Relaxed structures: RuI3

In RuI3, every Ru atom was replaced by Mn or Fe. Each began in the structure of RuI3, and the atoms and the lattice relaxed within its symmetry.

RuI3 (P63/mcm), relaxed in r2SCAN+rVV10 (VASP):
{"group": "P6_3/mcm", "cell": {"a": 6.988, "c": 6.154}, "sites": [["I", "6g", 0, 0.3154, 0.25], ["Ru", "2b", 0, 0, 0]]}

RuI3 (P63/mcm), relaxed in vdW-DF-C09 (SIESTA):
{"group": "P6_3/mcm", "cell": {"a": 6.816, "c": 6.127}, "sites": [["I", "6g", 0, 0.3273, 0.25], ["Ru", "2b", 0, 0, 0]]}

MnI3 (P63/mcm), spin-polarized, unstable to distortion according to a learned potential, relaxed in r2SCAN+rVV10 (VASP):
{"group": "P6_3/mcm", "cell": {"a": 6.919, "c": 6.699}, "sites": [["I", "6g", 0, 0.3216, 0.25], ["Mn", "2b", 0, 0, 0]]}

MnI3 (P63/mcm), spin-polarized, unstable to distortion according to a learned potential, relaxed in rev-vdW-DF2 (VASP):
{"group": "P6_3/mcm", "cell": {"a": 6.882, "c": 6.54}, "sites": [["I", "6g", 0, 0.3229, 0.25], ["Mn", "2b", 0, 0, 0]]}

MnI3 (P63/mcm), spin-polarized, unstable to distortion according to a learned potential, relaxed in vdW-DF-C09 (SIESTA):
{"group": "P6_3/mcm", "cell": {"a": 6.767, "c": 6.45}, "sites": [["I", "6g", 0, 0.3306, 0.25], ["Mn", "2b", 0, 0, 0]]}

FeI3 (P63/mcm), held on the lattice of RuI3, spin-polarized, relaxed in r2SCAN+rVV10 (VASP):
{"group": "P6_3/mcm", "cell": {"a": 6.988, "c": 6.154}, "sites": [["Fe", "2b", 0, 0, 0], ["I", "6g", 0, 0.3252, 0.25]]}

FeI3 (P63/mcm), held on the lattice of RuI3, spin-polarized, relaxed in rev-vdW-DF2 (VASP) (doubtful):
{"group": "P6_3/mcm", "cell": {"a": 6.928, "c": 6.142}, "sites": [["Fe", "2b", 0, 0, 0], ["I", "6g", 0, 0.3052, 0.25]]}

FeI3 (P63/mcm), held on the lattice of RuI3, spin-polarized, relaxed in vdW-DF-C09 (SIESTA):
{"group": "P6_3/mcm", "cell": {"a": 6.815, "c": 6.128}, "sites": [["Fe", "2b", 0, 0, 0], ["I", "6g", 0, 0.3334, 0.25]]}
